Magnetic moments of La6Co6As17 (I-43m)

The starting structure is that of La6Ni6P17 (I-43m), with Ni replaced by Co, and P replaced by As.

VASP relaxed the atoms and the lattice in PBE, with PBE PAW potentials (Co, As, La), a 520 eV cutoff, Gaussian smearing of 0.1 eV and 4×4×4 k-points along the computed cell's own vectors. The spins are collinear and spin–orbit coupling is left out, so no moment has an orbital part. An atom's moment is the part within a sphere round it, so the atoms' moments needn't add up to the cell's.

Computing times, on virtual CPUs of a shared server
Method | k-points | Work | Runs | Total CPU time
PBE (VASP) | 4×4×4 | 1 cell of 29 atoms, relaxed | 4 | 8 h
A total includes any relaxation, mostly from another method's geometry, and further runs for band edges, spin states, other properties or references, whose cells and meshes can differ.

The PBE formation energy is against the pure elements, each relaxed by the same method, and has no fitted corrections. In a test on known compounds, such values lay typically 0.05 eV per atom from measured enthalpies, and over 0.18 in one case of ten. It doesn't show whether the crystal is stable against other compounds.

Net spin moment of the 29-atom cell: PBE gives 0.00 μB
Formation energy: PBE gives −0.692 eV/atom
Volume: PBE gives 20.82 Å³ per atom

In PBE the state given has no atom with a moment of 0.1 μB or more, and no gap or one of under 0.1 eV. Its spins started with sizes of 2.5 μB on Co. The crystal was first relaxed from a start with parallel spins, and two other patterns of signs were then tried at that geometry. Both ended with much the same moments as the first. An order that wasn't tried may lie lower. The relaxation kept the symmetry of the atoms and their starting spins. Any distortions of under 0.02 Å were then averaged out.

The crystal is cubic, I-43m (No. 217), with a = 10.650 Å. These and the sites are of the conventional cell, and the computed one has 29 atoms.

Element | Site | Position | Spin moment in PBE (μB)
Co | 12d | 0, 1/4, 1/2 | 0.00
As | 2a | 0, 0, 0 | 0.00
As | 8c | 0.3021, 0.3021, 0.3021 | 0.00
As | 24g | 0.0637, 0.3018, 0.3018 | 0.00
La | 12e | 0, 0, 0.2944 | 0.00